Relaxed structures: Hf3ZrO8

In Hf3ZrO8, every Hf atom was replaced by Si, Ti or Ge. Each began in the structure of Hf3ZrO8, and the atoms and the lattice relaxed within its symmetry.

Ti3ZrO8 (P-4m2), unstable to distortion according to a learned potential, relaxed in r2SCAN (VASP):
{"group": "P-4m2", "cell": {"a": 3.436, "c": 10.375}, "sites": [["O", "2g", 0, 0.5, 0.0824], ["O", "2g", 0, 0.5, 0.3292], ["O", "2g", 0, 0.5, 0.5975], ["O", "2g", 0, 0.5, 0.8379], ["Ti", "1b", 0.5, 0.5, 0], ["Ti", "2e", 0, 0, 0.245], ["Zr", "1c", 0.5, 0.5, 0.5]]}

Ti3ZrO8 (P-4m2), unstable to distortion according to a learned potential, relaxed in PBE (VASP):
{"group": "P-4m2", "cell": {"a": 3.456, "c": 10.568}, "sites": [["O", "2g", 0, 0.5, 0.0798], ["O", "2g", 0, 0.5, 0.3271], ["O", "2g", 0, 0.5, 0.595], ["O", "2g", 0, 0.5, 0.8348], ["Ti", "1b", 0.5, 0.5, 0], ["Ti", "2e", 0, 0, 0.2455], ["Zr", "1c", 0.5, 0.5, 0.5]]}

Ti3ZrO8 (P-4m2), unstable to distortion according to a learned potential, relaxed in LDA (SIESTA):
{"group": "P-4m2", "cell": {"a": 3.402, "c": 10.08}, "sites": [["O", "2g", 0, 0.5, 0.0869], ["O", "2g", 0, 0.5, 0.333], ["O", "2g", 0, 0.5, 0.6026], ["O", "2g", 0, 0.5, 0.843], ["Ti", "1b", 0.5, 0.5, 0], ["Ti", "2e", 0, 0, 0.2443], ["Zr", "1c", 0.5, 0.5, 0.5]]}

Ge3ZrO8 (P-4m2), unstable to distortion according to a learned potential, relaxed in r2SCAN (VASP):
{"group": "P-4m2", "cell": {"a": 3.308, "c": 11.295}, "sites": [["Ge", "1b", 0.5, 0.5, 0], ["Ge", "2e", 0, 0, 0.2467], ["O", "2g", 0, 0.5, 0.0704], ["O", "2g", 0, 0.5, 0.3189], ["O", "2g", 0, 0.5, 0.5908], ["O", "2g", 0, 0.5, 0.8249], ["Zr", "1c", 0.5, 0.5, 0.5]]}

Ge3ZrO8 (P-4m2), unstable to distortion according to a learned potential, relaxed in PBE (VASP):
{"group": "P-4m2", "cell": {"a": 3.343, "c": 11.479}, "sites": [["Ge", "1b", 0.5, 0.5, 0], ["Ge", "2e", 0, 0, 0.2472], ["O", "2g", 0, 0.5, 0.0712], ["O", "2g", 0, 0.5, 0.3201], ["O", "2g", 0, 0.5, 0.589], ["O", "2g", 0, 0.5, 0.825], ["Zr", "1c", 0.5, 0.5, 0.5]]}

Ge3ZrO8 (P-4m2), unstable to distortion according to a learned potential, relaxed in LDA (SIESTA):
{"group": "P-4m2", "cell": {"a": 3.328, "c": 10.728}, "sites": [["Ge", "1b", 0.5, 0.5, 0], ["Ge", "2e", 0, 0, 0.246], ["O", "2g", 0, 0.5, 0.0788], ["O", "2g", 0, 0.5, 0.3269], ["O", "2g", 0, 0.5, 0.5953], ["O", "2g", 0, 0.5, 0.8335], ["Zr", "1c", 0.5, 0.5, 0.5]]}

Ge3ZrO8 (P-4m2), held on the lattice of Hf3ZrO8, relaxed in r2SCAN (VASP):
{"group": "P-4m2", "cell": {"a": 3.571, "c": 10.374}, "sites": [["Ge", "1b", 0.5, 0.5, 0], ["Ge", "2e", 0, 0, 0.2471], ["O", "2g", 0, 0.5, 0.0746], ["O", "2g", 0, 0.5, 0.3242], ["O", "2g", 0, 0.5, 0.588], ["O", "2g", 0, 0.5, 0.8286], ["Zr", "1c", 0.5, 0.5, 0.5]]}

Ge3ZrO8 (P-4m2), held on the lattice of Hf3ZrO8, relaxed in PBE (VASP):
{"group": "P-4m2", "cell": {"a": 3.597, "c": 10.483}, "sites": [["Ge", "1b", 0.5, 0.5, 0], ["Ge", "2e", 0, 0, 0.2474], ["O", "2g", 0, 0.5, 0.077], ["O", "2g", 0, 0.5, 0.3265], ["O", "2g", 0, 0.5, 0.5875], ["O", "2g", 0, 0.5, 0.8303], ["Zr", "1c", 0.5, 0.5, 0.5]]}

Ge3ZrO8 (P-4m2), held on the lattice of Hf3ZrO8, relaxed in LDA (SIESTA):
{"group": "P-4m2", "cell": {"a": 3.541, "c": 10.19}, "sites": [["Ge", "1b", 0.5, 0.5, 0], ["Ge", "2e", 0, 0, 0.247], ["O", "2g", 0, 0.5, 0.0828], ["O", "2g", 0, 0.5, 0.3317], ["O", "2g", 0, 0.5, 0.5926], ["O", "2g", 0, 0.5, 0.836], ["Zr", "1c", 0.5, 0.5, 0.5]]}
